Computed properties of ZrNb2WC4 (R3m)

The starting structure is that of ZrNb3C4 (R-3m), with 1/3 of the Nb replaced by W in one ordered arrangement.

How was it computed?
Structure relaxed by r2SCAN in our DFT code. Relaxed separately: PBEsol (our DFT code) and the machine-learned potential PET-OMAD-S.

Computing times, on virtual CPUs of a shared AMD EPYC server
Method | k-points | One run
r2SCAN (our DFT code) | 14×14×14 | 3.4 min on 1 CPU
PBEsol (our DFT code) | 14×14×14 | 2.1 min on 1 CPU
r2SCAN+rVV10 (our DFT code) | 14×14×14 | 1.9 min on 1 CPU
OFR2 (VASP) | 14×14×14 | not given
HSE06 (our DFT code) | 11×11×11 | 65 s on 12 CPUs
HSE12s (our DFT code) | 11×11×11 | 68 s on 12 CPUs
PET-OMAD-S | n/a | under 1 s on 1 CPU
PBEsol+DMFT (w2dynamics) | 12×12×12 | not given
One run is the wall time to compute the 8-atom cell from scratch, at fixed geometry with those k-points, plus any analysis of its bands, orbitals and charges, which differs between methods. DMFT's k-points and times are for primitive cells, which can have fewer atoms, and one run covers its bands and all the iterations of its loop.

The formation energy's elemental references include diamond-cubic C. The density of states is a broadened average over interpolated bands, and can be 20% or more from the value at the Fermi level itself.

What does the calculation predict?
Property | Method and value
Formation energy (eV/atom) | r2SCAN gives −0.594, PBEsol gives −0.546, PET-OMAD-S gives −0.545
Volume per atom (Å³) | r2SCAN gives 11.39, PBEsol gives 11.16, PET-OMAD-S gives 11.17
Bulk modulus (GPa) | r2SCAN gives 307, PBEsol gives 315, PET-OMAD-S gives 277
Density of states at E_F (states/eV per atom) | r2SCAN gives 0.31, PBEsol gives 0.32

It has no band gap in r2SCAN, and the states at the Fermi level are mainly Nb d and W d. It has none in HSE06 or HSE12s either. Dynamical mean-field theory (PBEsol+DMFT in w2dynamics; U = 3 eV and J = 0.48 eV on Nb d) describes the paramagnet at 600 K. Such results depend on U and J. The paramagnet is a Fermi liquid. It has a mass enhancement of 1.0 and no large unscreened d moment.

What is known of its stability?
At 0 K, PBEsol finds no imaginary vibration at the zone centre, though PET-OMAD-S finds it unstable, with imaginary vibration in a supercell of 32 atoms (down to 105i cm⁻¹).

Where are the atoms?
data_ZrNb2WC4
_symmetry_space_group_name_H-M 'R3m'
_symmetry_Int_Tables_number 160
_cell_length_a 3.182
_cell_length_b 3.182
_cell_length_c 31.167
_cell_angle_alpha 90
_cell_angle_beta 90
_cell_angle_gamma 120
loop_
_atom_site_label
_atom_site_fract_x
_atom_site_fract_y
_atom_site_fract_z
C1 0 0 0.6229
C2 0 0 0.8734
C3 0 0 0.3797
C4 0 0 0.1239
Zr1 0 0 0.001
Nb1 0 0 0.4994
Nb2 0 0 0.2481
W1 0 0 0.7515